Relaxed structures: Ta2NbW3

In Ta2NbW3, every Nb atom was replaced by Ti, Mo or Hf. Each began in the structure of Ta2NbW3, and the atoms and the lattice relaxed within its symmetry.

Ta2NbW3 (Cmmm), relaxed in SOGGA11 (VASP):
{"group": "Cmmm", "cell": {"a": 3.239, "b": 4.633, "c": 13.611}, "sites": [["Nb", "2c", 0, 0.5, 0.5], ["Ta", "4l", 0, 0.5, 0.1672], ["W", "2a", 0, 0, 0], ["W", "4k", 0, 0, 0.3343]]}

Ta2NbW3 (Cmmm), relaxed in r2SCAN+D3(BJ)-ATM (our DFT code):
{"group": "Cmmm", "cell": {"a": 3.216, "b": 4.59, "c": 13.551}, "sites": [["Nb", "2c", 0, 0.5, 0.5], ["Ta", "4l", 0, 0.5, 0.1664], ["W", "2a", 0, 0, 0], ["W", "4k", 0, 0, 0.3327]]}

Ta2NbW3 (Cmmm), relaxed in HSE06 (our DFT code):
{"group": "Cmmm", "cell": {"a": 3.221, "b": 4.615, "c": 13.497}, "sites": [["Nb", "2c", 0, 0.5, 0.5], ["Ta", "4l", 0, 0.5, 0.1668], ["W", "2a", 0, 0, 0], ["W", "4k", 0, 0, 0.3331]]}

Ta2NbW3 (Cmmm), relaxed in HISS+SOC (our DFT code):
{"group": "Cmmm", "cell": {"a": 3.208, "b": 4.615, "c": 13.538}, "sites": [["Nb", "2c", 0, 0.5, 0.5], ["Ta", "4l", 0, 0.5, 0.1669], ["W", "2a", 0, 0, 0], ["W", "4k", 0, 0, 0.333]]}

Ta2TiW3 (Cmmm), relaxed in PBEsol (our DFT code):
{"group": "Cmmm", "cell": {"a": 3.189, "b": 4.527, "c": 13.485}, "sites": [["Ta", "4l", 0, 0.5, 0.1688], ["Ti", "2c", 0, 0.5, 0.5], ["W", "2a", 0, 0, 0], ["W", "4k", 0, 0, 0.3371]]}

Ta2TiW3 (Cmmm), relaxed in SOGGA11 (VASP):
{"group": "Cmmm", "cell": {"a": 3.237, "b": 4.6, "c": 13.654}, "sites": [["Ta", "4l", 0, 0.5, 0.1681], ["Ti", "2c", 0, 0.5, 0.5], ["W", "2a", 0, 0, 0], ["W", "4k", 0, 0, 0.3354]]}

Ta2TiW3 (Cmmm), relaxed in r2SCAN+D3(BJ)-ATM (our DFT code):
{"group": "Cmmm", "cell": {"a": 3.2, "b": 4.551, "c": 13.529}, "sites": [["Ta", "4l", 0, 0.5, 0.1686], ["Ti", "2c", 0, 0.5, 0.5], ["W", "2a", 0, 0, 0], ["W", "4k", 0, 0, 0.3366]]}

Ta2TiW3 (Cmmm), relaxed in HSE06 (our DFT code):
{"group": "Cmmm", "cell": {"a": 3.208, "b": 4.558, "c": 13.541}, "sites": [["Ta", "4l", 0, 0.5, 0.1681], ["Ti", "2c", 0, 0.5, 0.5], ["W", "2a", 0, 0, 0], ["W", "4k", 0, 0, 0.3366]]}

Ta2MoW3 (Cmmm), relaxed in PBEsol (our DFT code):
{"group": "Cmmm", "cell": {"a": 3.176, "b": 4.53, "c": 13.484}, "sites": [["Mo", "2c", 0, 0.5, 0.5], ["Ta", "4l", 0, 0.5, 0.1691], ["W", "2a", 0, 0, 0], ["W", "4k", 0, 0, 0.3383]]}

Ta2MoW3 (Cmmm), relaxed in SOGGA11 (VASP):
{"group": "Cmmm", "cell": {"a": 3.211, "b": 4.59, "c": 13.608}, "sites": [["Mo", "2c", 0, 0.5, 0.5], ["Ta", "4l", 0, 0.5, 0.1697], ["W", "2a", 0, 0, 0], ["W", "4k", 0, 0, 0.3398]]}

Ta2MoW3 (Cmmm), relaxed in r2SCAN+D3(BJ)-ATM (our DFT code):
{"group": "Cmmm", "cell": {"a": 3.185, "b": 4.55, "c": 13.525}, "sites": [["Mo", "2c", 0, 0.5, 0.5], ["Ta", "4l", 0, 0.5, 0.169], ["W", "2a", 0, 0, 0], ["W", "4k", 0, 0, 0.3383]]}

Ta2MoW3 (Cmmm), relaxed in HSE06 (our DFT code):
{"group": "Cmmm", "cell": {"a": 3.186, "b": 4.554, "c": 13.513}, "sites": [["Mo", "2c", 0, 0.5, 0.5], ["Ta", "4l", 0, 0.5, 0.1691], ["W", "2a", 0, 0, 0], ["W", "4k", 0, 0, 0.339]]}

Ta2HfW3 (Cmmm), relaxed in PBEsol (our DFT code):
{"group": "Cmmm", "cell": {"a": 3.221, "b": 4.624, "c": 13.621}, "sites": [["Hf", "2c", 0, 0.5, 0.5], ["Ta", "4l", 0, 0.5, 0.164], ["W", "2a", 0, 0, 0], ["W", "4k", 0, 0, 0.3271]]}

Ta2HfW3 (Cmmm), relaxed in SOGGA11 (VASP):
{"group": "Cmmm", "cell": {"a": 3.277, "b": 4.734, "c": 13.666}, "sites": [["Hf", "2c", 0, 0.5, 0.5], ["Ta", "4l", 0, 0.5, 0.1638], ["W", "2a", 0, 0, 0], ["W", "4k", 0, 0, 0.326]]}

Ta2HfW3 (Cmmm), relaxed in r2SCAN+D3(BJ)-ATM (our DFT code):
{"group": "Cmmm", "cell": {"a": 3.242, "b": 4.651, "c": 13.628}, "sites": [["Hf", "2c", 0, 0.5, 0.5], ["Ta", "4l", 0, 0.5, 0.1638], ["W", "2a", 0, 0, 0], ["W", "4k", 0, 0, 0.3267]]}

Ta2HfW3 (Cmmm), relaxed in HSE06 (our DFT code):
{"group": "Cmmm", "cell": {"a": 3.262, "b": 4.661, "c": 13.626}, "sites": [["Hf", "2c", 0, 0.5, 0.5], ["Ta", "4l", 0, 0.5, 0.1631], ["W", "2a", 0, 0, 0], ["W", "4k", 0, 0, 0.3257]]}

Ta2HfW3 (Cmmm), relaxed in HISS+SOC (our DFT code):
{"group": "Cmmm", "cell": {"a": 3.266, "b": 4.644, "c": 13.649}, "sites": [["Hf", "2c", 0, 0.5, 0.5], ["Ta", "4l", 0, 0.5, 0.1629], ["W", "2a", 0, 0, 0], ["W", "4k", 0, 0, 0.3257]]}

Ta2HfW3 (Cmmm), held on the lattice of Ta2NbW3, relaxed in r2SCAN (our DFT code):
{"group": "Cmmm", "cell": {"a": 3.224, "b": 4.602, "c": 13.574}, "sites": [["Hf", "2c", 0, 0.5, 0.5], ["Ta", "4l", 0, 0.5, 0.164], ["W", "2a", 0, 0, 0], ["W", "4k", 0, 0, 0.3273]]}

Ta2HfW3 (Cmmm), held on the lattice of Ta2NbW3, relaxed in PBEsol (our DFT code):
{"group": "Cmmm", "cell": {"a": 3.204, "b": 4.558, "c": 13.535}, "sites": [["Hf", "2c", 0, 0.5, 0.5], ["Ta", "4l", 0, 0.5, 0.1642], ["W", "2a", 0, 0, 0], ["W", "4k", 0, 0, 0.3278]]}

Ta2HfW3 (Cmmm), held on the lattice of Ta2NbW3, relaxed in SOGGA11 (VASP):
{"group": "Cmmm", "cell": {"a": 3.239, "b": 4.632, "c": 13.611}, "sites": [["Hf", "2c", 0, 0.5, 0.5], ["Ta", "4l", 0, 0.5, 0.1641], ["W", "2a", 0, 0, 0], ["W", "4k", 0, 0, 0.327]]}

Ta2HfW3 (Cmmm), held on the lattice of Ta2NbW3, relaxed in r2SCAN+D3(BJ)-ATM (our DFT code):
{"group": "Cmmm", "cell": {"a": 3.216, "b": 4.59, "c": 13.551}, "sites": [["Hf", "2c", 0, 0.5, 0.5], ["Ta", "4l", 0, 0.5, 0.164], ["W", "2a", 0, 0, 0], ["W", "4k", 0, 0, 0.3274]]}

Ta2HfW3 (Cmmm), held on the lattice of Ta2NbW3, relaxed in HSE06 (our DFT code):
{"group": "Cmmm", "cell": {"a": 3.221, "b": 4.615, "c": 13.497}, "sites": [["Hf", "2c", 0, 0.5, 0.5], ["Ta", "4l", 0, 0.5, 0.1636], ["W", "2a", 0, 0, 0], ["W", "4k", 0, 0, 0.3265]]}
